Mn2Cr3WB8 (C2)

This crystal was modelled from VCr2B4 (Immm) by replacing V by Mn, then replacing 25% of the Cr by W in an ordered pattern.

Method
We optimised the atoms and lattice with plane-wave PBEsol in VASP, keeping the symmetry. We then ran r2SCAN (VASP) on the result. For comparison we relaxed it with the machine-learned potential PET-OMat-S.

Computing times, on virtual CPUs of a shared Intel Xeon server
Method | k-points | One run
PBEsol (VASP) | 8×8×8 | not given
r2SCAN (VASP) | 8×8×8 | not given
PET-OMat-S | n/a | under 1 s on 1 CPU
PBEsol+DMFT (w2dynamics) | 8×8×8 | 22 min on 16 CPUs
One run is the wall time to compute the 14-atom cell from scratch, at fixed geometry with those k-points, plus any analysis of its bands, orbitals and charges, which differs between methods. DMFT's k-points and times are for primitive cells, which can have fewer atoms, and one run covers its bands and all the iterations of its loop.

The formation energy's elemental references include antiferromagnetic fcc Mn. The spins were started parallel, and another order may lie lower.

Structure
data_Mn2Cr3WB8
_symmetry_space_group_name_H-M 'C2'
_symmetry_Int_Tables_number 5
_cell_length_a 4.169
_cell_length_b 13.109
_cell_length_c 4.17
_cell_angle_alpha 90
_cell_angle_beta 90.07
_cell_angle_gamma 90
loop_
_atom_site_label
_atom_site_fract_x
_atom_site_fract_y
_atom_site_fract_z
B1 0.2519 0.3157 0.7463
B2 0.244 0.1866 0.7424
B3 0 0.3843 0
B4 0 0.8907 0.5
B5 0 0.1134 0
B6 0 0.6127 0.5
Mn1 0.2512 0.251 0.2481
W1 0 0.5597 0
Cr1 0 0.0656 0.5
Cr2 0 0.9334 0
Cr3 0 0.4335 0.5

Properties
Formation energy (eV/atom): PBEsol gives −0.414, PET-OMat-S gives −0.373
Spin moment per atom (μB): PBEsol gives 0.17, r2SCAN gives 0.48
Volume per atom (Å³): PBEsol gives 8.14, PET-OMat-S gives 8.36
Bulk modulus (GPa): PET-OMat-S gives 267

It has no band gap in PBEsol, and the states at the Fermi level are mainly Cr d and Mn d. Dynamical mean-field theory (PBEsol+DMFT in w2dynamics; U = 4.5 eV and J = 0.7 eV on Cr d; U = 6 eV and J = 0.76 eV on Mn d) describes the paramagnet at 600 K. Such results depend on U and J. The paramagnet is a metal whose quasiparticles are damped, so its mass enhancement is rough. It has a mass enhancement of 2.3 and unscreened d moments of up to 1.2 μB.

Stability
At 0 K, PET-OMat-S finds no imaginary vibration in a supercell of 56 atoms. Its PBEsol energy of mixing from MnCr2B4 and MnW2B4 in the Immm structure is +10 meV/atom.